Tetragonal TiNbCu2 from first principles

TiNbCu2 was built from TiNbZn2 (P4/mmm) by replacing Zn by Cu.

Structure relaxed by r2SCAN in our DFT code. Relaxed separately: PBEsol (our DFT code).

Computing times, on virtual CPUs of a shared AMD EPYC server
Method | k-points | One run
r2SCAN (our DFT code) | 10×10×10 | 41 s on 1 CPU
PBEsol (our DFT code) | 10×10×10 | 24 s on 1 CPU
r2SCAN-L (VASP) | 10×10×10 | not given
r2SCAN+D3(BJ) (our DFT code) | 10×10×10 | 23 s on 1 CPU
HSE06 (our DFT code) | 8×8×8 | 42 s on 4 CPUs
One run is the wall time to compute the 4-atom cell from scratch, at fixed geometry with those k-points, plus any analysis of its bands, orbitals and charges, which differs between methods.

The plasma energy is the unscreened one, from the bands' slopes on the Fermi surface, which was sampled on a fine grid of its own, and not on the k-mesh. It is not the plasmon's energy, which is shifted by transitions between bands. Among metals that have been measured, Drude fits to optical data mostly come within 10% of such values for simple and noble metals. They are up to about 40% lower for transition metals and their compounds, and lower still for strongly correlated ones. The mean over directions is a root mean square. The resistivity is only the part that phonons cause in a perfect, ordered crystal, by the Boltzmann equation with harmonic phonons and no thermal expansion. In tests, half of 74 compounds measured 1.1 to 2 times r2SCAN's value, or 1.2 to 2.1 times PBEsol's, in part from their defects. A quarter measured more, carbides often several times as much, and a few about a third less than was computed. The mean over directions is the inverse of the mean conductivity, and is near a polycrystal's value.

The crystal is tetragonal (P4/mmm). Its primitive cell in POSCAR format:
TiNbCu2
1.0
3.8355 0 0
0 3.8355 0
0 0 3.9012
Ti Cu Nb
1 2 1
Direct
0 0 0
0 0.5 0.5
0.5 0 0.5
0.5 0.5 0

At 0 K, r2SCAN finds an imaginary vibration in a supercell of 864 atoms, which may only come from too few k-points, though PBEsol finds no imaginary vibration in a supercell of 108 atoms. In r2SCAN it is unstable against its elements.

Method | Formation energy (eV/atom) | Volume per atom (Å³) | Resistivity from phonons at 300 K (mean over directions), in μΩ cm | Drude plasma energy (mean over directions), in eV
r2SCAN | 0.021 | 14.35 | n/a | 6.24
PBEsol | 0.003 | 14.03 | 20.3 | 6.37

It has no band gap in r2SCAN, and the states at the Fermi level are mainly Nb d and Ti d. It has none in HSE06 either.